Computed properties of IrNiCu4Ga4 (P4mm)

This crystal was modelled from PtNiCu4Ga4 (P4mm; itself made from NiCu2Al2 by substitution) by replacing Pt by Ir.

Structure relaxed by PBEsol in the program VASP. Relaxed separately: the machine-learned potential SevenNet-0.

Computing times, on virtual CPUs of a shared server
Method | k-points | One run
PBEsol (VASP) | 11×11×3 | 2.3 min on 4 CPUs
SevenNet-0 | n/a | under 1 s on 1 CPU
One run is the wall time to compute the 10-atom cell from scratch, at fixed geometry with those k-points, plus any analysis of its bands, orbitals and charges, which differs between methods.

A machine-learned potential finds that this structure, once disturbed, distorts and gains at least 17 meV per atom. The density of states is a broadened average over interpolated bands, and can be 20% or more from the value at the Fermi level itself. In a related crystal, the density of states at E_F still moved on a denser k-mesh. The properties listed below are for a state with no moment on Ni. A review of the runs doubts the density of states, as the k-mesh, or the interpolation on it, may be too coarse.

The crystal is tetragonal (P4mm). Its primitive cell in fractional coordinates:
a, b, c = 3.038, 3.038, 13.891 Å; α, β, γ = 90°, 90°, 90°
Ni 0 0 0.7986
Cu 0.5 0.5 0.3041
Cu 0.5 0.5 0.5076
Cu 0.5 0.5 0.707
Cu 0.5 0.5 0.8872
Ga 0 0 0.9806
Ga 0 0 0.1999
Ga 0 0 0.4049
Ga 0 0 0.6155
Ir 0.5 0.5 0.0945

Method | Formation energy (eV/atom) | Volume per atom (Å³) | Density of states at E_F (states/eV per atom)
PBEsol | −0.117 | 12.82 | 0.43
SevenNet-0 | −0.145 | 13.43 | n/a

It has no band gap in PBEsol.

At 0 K, SevenNet-0 finds almost no stiffness against one strain.